Relaxed structures: YPd2Sb

In YPd2Sb, every Pd atom was replaced by Ni, Cu, Ag or Pt. Each began in the structure of YPd2Sb, and the atoms and the lattice relaxed within its symmetry.

YPd2Sb (P63/mmc), relaxed in PBEsol (VASP):
{"group": "P6_3/mmc", "cell": {"a": 4.505, "c": 8.937}, "sites": [["Pd", "4f", "1/3", "2/3", 0.589], ["Sb", "2a", 0, 0, 0], ["Y", "2c", "1/3", "2/3", 0.25]]}

YPd2Sb (P63/mmc), relaxed in MS0 (VASP):
{"group": "P6_3/mmc", "cell": {"a": 4.496, "c": 9.093}, "sites": [["Pd", "4f", "1/3", "2/3", 0.5884], ["Sb", "2a", 0, 0, 0], ["Y", "2c", "1/3", "2/3", 0.25]]}

YNi2Sb (P63/mmc), relaxed in PBEsol (VASP):
{"group": "P6_3/mmc", "cell": {"a": 4.261, "c": 8.641}, "sites": [["Ni", "4f", "1/3", "2/3", 0.586], ["Sb", "2a", 0, 0, 0], ["Y", "2c", "1/3", "2/3", 0.25]]}

YNi2Sb (P63/mmc), relaxed in MS0 (VASP):
{"group": "P6_3/mmc", "cell": {"a": 4.251, "c": 8.827}, "sites": [["Ni", "4f", "1/3", "2/3", 0.5811], ["Sb", "2a", 0, 0, 0], ["Y", "2c", "1/3", "2/3", 0.25]]}

YCu2Sb (P63/mmc), relaxed in PBEsol (VASP):
{"group": "P6_3/mmc", "cell": {"a": 4.38, "c": 8.752}, "sites": [["Cu", "4f", "1/3", "2/3", 0.6045], ["Sb", "2a", 0, 0, 0], ["Y", "2c", "1/3", "2/3", 0.25]]}

YCu2Sb (P63/mmc), relaxed in MS0 (VASP):
{"group": "P6_3/mmc", "cell": {"a": 4.376, "c": 8.845}, "sites": [["Cu", "4f", "1/3", "2/3", 0.6046], ["Sb", "2a", 0, 0, 0], ["Y", "2c", "1/3", "2/3", 0.25]]}

YAg2Sb (P63/mmc), unstable to distortion according to a learned potential, relaxed in PBEsol (VASP):
{"group": "P6_3/mmc", "cell": {"a": 4.661, "c": 9.199}, "sites": [["Ag", "4f", "1/3", "2/3", 0.6006], ["Sb", "2a", 0, 0, 0], ["Y", "2c", "1/3", "2/3", 0.25]]}

YAg2Sb (P63/mmc), unstable to distortion according to a learned potential, relaxed in MS0 (VASP):
{"group": "P6_3/mmc", "cell": {"a": 4.661, "c": 9.365}, "sites": [["Ag", "4f", "1/3", "2/3", 0.6012], ["Sb", "2a", 0, 0, 0], ["Y", "2c", "1/3", "2/3", 0.25]]}

YPt2Sb (P63/mmc), relaxed in PBEsol (VASP):
{"group": "P6_3/mmc", "cell": {"a": 4.522, "c": 8.96}, "sites": [["Pt", "4f", "1/3", "2/3", 0.5908], ["Sb", "2a", 0, 0, 0], ["Y", "2c", "1/3", "2/3", 0.25]]}

YPt2Sb (P63/mmc), relaxed in MS0 (VASP):
{"group": "P6_3/mmc", "cell": {"a": 4.509, "c": 9.038}, "sites": [["Pt", "4f", "1/3", "2/3", 0.5898], ["Sb", "2a", 0, 0, 0], ["Y", "2c", "1/3", "2/3", 0.25]]}

YAg2Sb (P63/mmc), held on the lattice of YPd2Sb, relaxed in r2SCAN (VASP):
{"group": "P6_3/mmc", "cell": {"a": 4.529, "c": 9.105}, "sites": [["Ag", "4f", "1/3", "2/3", 0.6006], ["Sb", "2a", 0, 0, 0], ["Y", "2c", "1/3", "2/3", 0.25]]}

YAg2Sb (P63/mmc), held on the lattice of YPd2Sb, relaxed in PBEsol (VASP):
{"group": "P6_3/mmc", "cell": {"a": 4.505, "c": 8.937}, "sites": [["Ag", "4f", "1/3", "2/3", 0.5991], ["Sb", "2a", 0, 0, 0], ["Y", "2c", "1/3", "2/3", 0.25]]}

YAg2Sb (P63/mmc), held on the lattice of YPd2Sb, relaxed in MS0 (VASP):
{"group": "P6_3/mmc", "cell": {"a": 4.495, "c": 9.093}, "sites": [["Ag", "4f", "1/3", "2/3", 0.5996], ["Sb", "2a", 0, 0, 0], ["Y", "2c", "1/3", "2/3", 0.25]]}
